Relaxed structures: PbO2

In PbO2, a fraction x of the Pb atoms was replaced by Si. Every composition used one cell of 12 atoms with 4 of these sites, and the atoms and the lattice relaxed.

PbSiO4 (I41md), unstable to distortion according to a learned potential, relaxed in r2SCAN (VASP):
{"group": "I4_1md", "cell": {"a": 6.561, "c": 6.087}, "sites": [["O", "8b", 0, 0.3117, 0.5391], ["O", "8b", 0, 0.3184, 0.9589], ["Pb", "4a", 0, 0, 0.0009], ["Si", "4a", 0, 0, 0.5031]]}

PbSiO4 (I41md), unstable to distortion according to a learned potential, relaxed in PBEsol (Quantum ESPRESSO):
{"group": "I4_1md", "cell": {"a": 6.568, "c": 6.084}, "sites": [["O", "8b", 0, 0.3112, 0.5386], ["O", "8b", 0, 0.3184, 0.9595], ["Pb", "4a", 0, 0, 0.0011], ["Si", "4a", 0, 0, 0.5026]]}

PbSi3O8 (Immm), unstable to distortion according to a learned potential, relaxed in r2SCAN (VASP):
{"group": "Immm", "cell": {"a": 5.751, "b": 6.074, "c": 6.388}, "sites": [["O", "4i", 0, 0, 0.3185], ["O", "4j", 0, 0.5, 0.1746], ["O", "8n", 0.2136, 0.2052, 0], ["Pb", "2b", 0, 0.5, 0.5], ["Si", "2a", 0, 0, 0], ["Si", "4f", 0.2433, 0.5, 0]]}
